Relaxed structures: BaSrHf2O6

Superlattices of BaSrHf2O6 and BaSrZr2O6 were built with (001) interfaces. Each has n planes of Hf and then n of Zr, and n was varied. Each stands free: its atoms and lattice relaxed, so the two kinds of layer share one in-plane lattice. The two pure crystals are given unstrained, in the same structure.

BaSrHfZrO6 (P4/mmm), 2 + 2 superlattice, relaxed in PBEsol (GPAW) (doubtful):
{"group": "P4/mmm", "cell": {"a": 4.146, "c": 16.587}, "sites": [["Ba", "2g", 0, 0, 0.2503], ["Hf", "2h", 0.5, 0.5, 0.3766], ["O", "1c", 0.5, 0.5, 0], ["O", "1d", 0.5, 0.5, 0.5], ["O", "2h", 0.5, 0.5, 0.2504], ["O", "4i", 0, 0.5, 0.1218], ["O", "4i", 0, 0.5, 0.3782], ["Sr", "1a", 0, 0, 0], ["Sr", "1b", 0, 0, 0.5], ["Zr", "2h", 0.5, 0.5, 0.1236]]}

BaSrZr2O6 (P4/mmm), unstable to distortion according to a learned potential, relaxed in PBEsol (GPAW) (doubtful):
{"group": "P4/mmm", "cell": {"a": 4.152, "c": 8.302}, "sites": [["Ba", "1c", 0.5, 0.5, 0], ["O", "1a", 0, 0, 0], ["O", "1b", 0, 0, 0.5], ["O", "4i", 0, 0.5, 0.2566], ["Sr", "1d", 0.5, 0.5, 0.5], ["Zr", "2g", 0, 0, 0.2532]]}
